Crystal record: CoNiCuSn (Amm2)

This crystal was modelled from Ni2AgSn (Amm2; itself made from Ni3Sn by substitution) by replacing Ag by Cu, then making a 1 + 1 superlattice of Ni and Co (010) planes ({11-20} on the underlying hexagonal axes).

We optimised the atoms and lattice with plane-wave PBEsol in GPAW, keeping the symmetry. We then ran r2SCAN (VASP) on the result. For comparison we relaxed it with the machine-learned potential PET-OMat-S.

Computing times, on virtual CPUs of a shared Intel Xeon server
Method | k-points | One run
PBEsol (GPAW) | 8×8×8 | 9.4 min on 8 CPUs
r2SCAN (VASP) | 8×8×8 | not given
PET-OMat-S | n/a | under 1 s on 1 CPU
PBEsol+DMFT (w2dynamics) | 10×8×8 | not given
One run is the wall time to compute the 8-atom cell from scratch, at fixed geometry with those k-points, plus any analysis of its bands, orbitals and charges, which differs between methods. DMFT's k-points and times are for primitive cells, which can have fewer atoms, and one run covers its bands and all the iterations of its loop.

The density of states is a broadened average over interpolated bands, and can be 20% or more from the value at the Fermi level itself. The spins were started parallel, and another order may lie lower.

Property | PBEsol | PET-OMat-S | r2SCAN
Formation energy (eV/atom) | −0.047 | −0.003 | n/a
Spin moment per atom (μB) | 0.03 | n/a | 0.41
Volume per atom (Å³) | 12.72 | 13.23 | n/a
Bulk modulus (GPa) | n/a | 151 | n/a
Density of states within 0.4 eV of E_F (states/eV per atom) | 0.91 | n/a | 0.64

It has no band gap in PBEsol, and the states at the Fermi level are mainly Co d and Ni d. Dynamical mean-field theory (PBEsol+DMFT in w2dynamics; U = 7.3 eV and J = 0.88 eV on Co d; U = 8.5 eV and J = 0.93 eV on Ni d) describes the paramagnet at 600 K. Such results depend on U and J. The paramagnet is a Fermi liquid. It has a mass enhancement of 1.6 and no large unscreened d moment.

At 0 K, PET-OMat-S finds no imaginary vibration in a supercell of 64 atoms.

The crystal is orthorhombic (Amm2). Its primitive cell in JSON:
{"lattice_angstrom": [[0.0, -4.2124, 0.0], [0.0, 0.0, 5.2146], [-4.6309, 0.0, -2.6073]], "species": ["Co", "Co", "Ni", "Ni", "Cu", "Cu", "Sn", "Sn"], "fractional": [[0.5, 0.8339, 0.6677], [0.0, 0.1668, 0.3336], [0.0, 0.1627, 0.8476], [0.0, 0.685, 0.8476], [0.5, 0.3084, 0.1488], [0.5, 0.8404, 0.1488], [0.5, 0.331, 0.6621], [0.0, 0.6719, 0.3438]]}